Trigonal Ca2ZrSnO6 from first principles

This crystal was derived from Pb2ZrSnO6 (R3m; itself made from Pb2ZrTiO6 by substitution) by replacing Pb by Ca.

How was it computed?
VASP relaxed the cell in PBEsol, with PBE PAW potentials (O, Ca_sv, Zr_sv, Sn_d), a 520 eV cutoff, Gaussian smearing of 0.02 eV. A copy was also relaxed with the machine-learned potential MACE-MPA-0+D3(BJ).

Computing times, on virtual CPUs of a shared server
Method | k-points | One run
PBEsol (VASP) | 5×5×5 | 2.4 min on 1 CPU
MACE-MPA-0+D3(BJ) | n/a | under 1 s on 1 CPU
One run is the wall time to compute the 10-atom cell from scratch, at fixed geometry with those k-points, plus any analysis of its bands, orbitals and charges, which differs between methods.

A machine-learned potential finds that this structure, once disturbed, distorts and gains at least 117 meV per atom.

Where are the atoms?
The crystal is trigonal (R3m). Its primitive cell in JSON:
{"lattice_angstrom": [[2.8599, 1.6512, 4.8129], [-2.8599, 1.6512, 4.8129], [0.0, -3.3023, 4.8129]], "species": ["O", "O", "O", "O", "O", "O", "Zr", "Sn", "Ca", "Ca"], "fractional": [[0.7525, 0.2316, 0.7525], [0.2548, 0.7312, 0.2548], [0.7525, 0.7525, 0.2316], [0.2548, 0.2548, 0.7312], [0.2316, 0.7525, 0.7525], [0.7312, 0.2548, 0.2548], [0.0085, 0.0085, 0.0085], [0.5069, 0.5069, 0.5069], [0.7882, 0.7882, 0.7882], [0.2867, 0.2867, 0.2867]]}

What is known of its stability?
At 0 K, MACE-MPA-0+D3(BJ) finds it unstable, with imaginary vibration at the zone centre (down to 216i cm⁻¹).

What does the calculation predict?
Band gap (eV): PBEsol gives 3.55
Formation energy (eV/atom): PBEsol gives −2.769, MACE-MPA-0+D3(BJ) gives −2.880
Volume per atom (Å³): PBEsol gives 13.64, MACE-MPA-0+D3(BJ) gives 13.95
Harmonic-mean electron mass (m_e): PBEsol gives 0.419

In PBEsol the gap is direct; the valence edge is mainly O p; the conduction edge is mainly O s and Ca s.